Computed properties of AgH3N3C3O3Cl (R3m)

AgH3N3C3O3Cl was modelled from LiH3N3C3O3Cl (R3m) by replacing Li by Ag.

Method
We optimised the atoms and lattice with plane-wave r2SCAN in our DFT code, keeping the symmetry. We then ran the hybrid HSE06 (our DFT code) on the result. For comparison we relaxed it with PBEsol (our DFT code).

Computing times, on virtual CPUs of a shared AMD EPYC server
Method | k-points | One run
r2SCAN (our DFT code) | 5×5×5 | 34 s on 1 CPU
PBEsol (our DFT code) | 5×5×5 | 23 s on 1 CPU
r2SCAN (our DFT code, second run) | 5×5×5 | 22 s on 1 CPU
OFR2 (VASP) | 5×5×5 | not given
HISS (our DFT code) | 3×3×3 | 47 s on 1 CPU
HSE06 (our DFT code) | 3×3×3 | 41 s on 1 CPU
HSE06+BSE (VASP) | 4×4×4 | not given
One run is the wall time to compute the 14-atom cell from scratch, at fixed geometry with those k-points, plus any analysis of its bands, orbitals and charges, which differs between methods. The time of a method with +BSE in its name includes its semilocal bands and screening, but not the run whose gap it borrows.

The formation energy's elemental references include diamond-cubic C.

Properties
Property | Method and value
Band gap (eV) | r2SCAN gives 4.46, HSE06 gives 5.63, PBEsol gives 3.97
Formation energy (eV/atom) | r2SCAN gives −0.652, PBEsol gives −0.661
Volume per atom (Å³) | r2SCAN gives 13.37, PBEsol gives 13.44
Mean static permittivity | r2SCAN gives 5.5, PBEsol gives 5.5
Bulk modulus (GPa) | PBEsol gives 14
Long-wavelength refractive index | r2SCAN gives 1.63, PBEsol gives 1.68

Excitons were added by the Bethe-Salpeter equation (HSE06+BSE, in VASP), on PBEsol bands moved rigidly to the gap of HSE06. In tests, such excitons' binding energies lay up to 35% above those of published calculations. The ions are held still. In a polar crystal their screening weakens the real binding, at times severalfold if it is well under 1 eV. The equation's k-mesh and limited bands can put its refractive index 5% off, or 10% near the absorption edge. HSE06's gap is often 1 to 3 eV too narrow in a wide-gap crystal, and about 1 eV in a thin film, which puts the excitons too low by as much, and an index up to 15% too high. In HSE06+BSE, the lowest direct exciton's binding energy is 2.40 eV, the lowest bright exciton's energy is 3.53 eV and the mean refractive index at 589 nm is 1.85. The binding energy counts from the smallest direct gap, and that exciton is dark or weak.

Stability
At 0 K, r2SCAN finds no imaginary vibration at the zone centre, though the machine-learned potential MACE-MPA-0 finds almost no stiffness against one strain.

Structure
The crystal is trigonal (R3m). Its primitive cell in extended XYZ format, in Å:
14
Lattice="3.9672 2.2905 3.4328 -3.9672 2.2905 3.4328 0 -4.581 3.4328" pbc="T T T"
H -2.043 1.18 6.185
H 0 -2.36 6.185
H 2.043 1.18 6.185
Ag 0 0 0.513
C 1.217 -0.702 6.153
C 0 1.405 6.153
C -1.217 -0.702 6.153
N -1.156 0.667 6.187
N 0 -1.335 6.187
N 1.156 0.667 6.187
O 2.272 -1.311 6.073
O 0 2.623 6.073
O -2.272 -1.311 6.073
Cl 0 0 2.942

Ag has 1 Cl at 2.43 and 3 O at 2.35 Å; C has 2 N at 1.37 and 1 O at 1.22 Å.